Computed properties of AuSbZr2O6 (P4/mmm)

The starting structure is that of PbZrO3 (Pm-3m), with Pb replaced by equal parts of Au and Sb in one ordered arrangement.

Structure relaxed by PBEsol in the program VASP. Relaxed separately: the machine-learned potential MACE-MPA-0.

Computing times, on virtual CPUs of a shared server
Method | k-points | One run
PBEsol (VASP) | 8×8×4 | 2.6 min on 1 CPU
MACE-MPA-0 | n/a | under 1 s on 1 CPU
One run is the wall time to compute the 10-atom cell from scratch, at fixed geometry with those k-points, plus any analysis of its bands, orbitals and charges, which differs between methods.

A machine-learned potential finds that this structure, once disturbed, distorts and gains at least 230 meV per atom.

Property | Method and value
Formation energy (eV/atom) | PBEsol gives −2.029, MACE-MPA-0 gives −2.082
Volume per atom (Å³) | PBEsol gives 13.42, MACE-MPA-0 gives 14.09

It has no band gap in PBEsol.

At 0 K, MACE-MPA-0 finds it unstable, with imaginary vibration at the zone centre (down to 232i cm⁻¹).

The crystal is tetragonal (P4/mmm). Its primitive cell in fractional coordinates:
a, b, c = 4.01, 4.01, 8.347 Å; α, β, γ = 90°, 90°, 90°
O 0 0 0
O 0 0.5 0.7974
O 0.5 0 0.7974
O 0 0 0.5
O 0 0.5 0.2026
O 0.5 0 0.2026
Zr 0 0 0.7501
Zr 0 0 0.2499
Sb 0.5 0.5 0
Au 0.5 0.5 0.5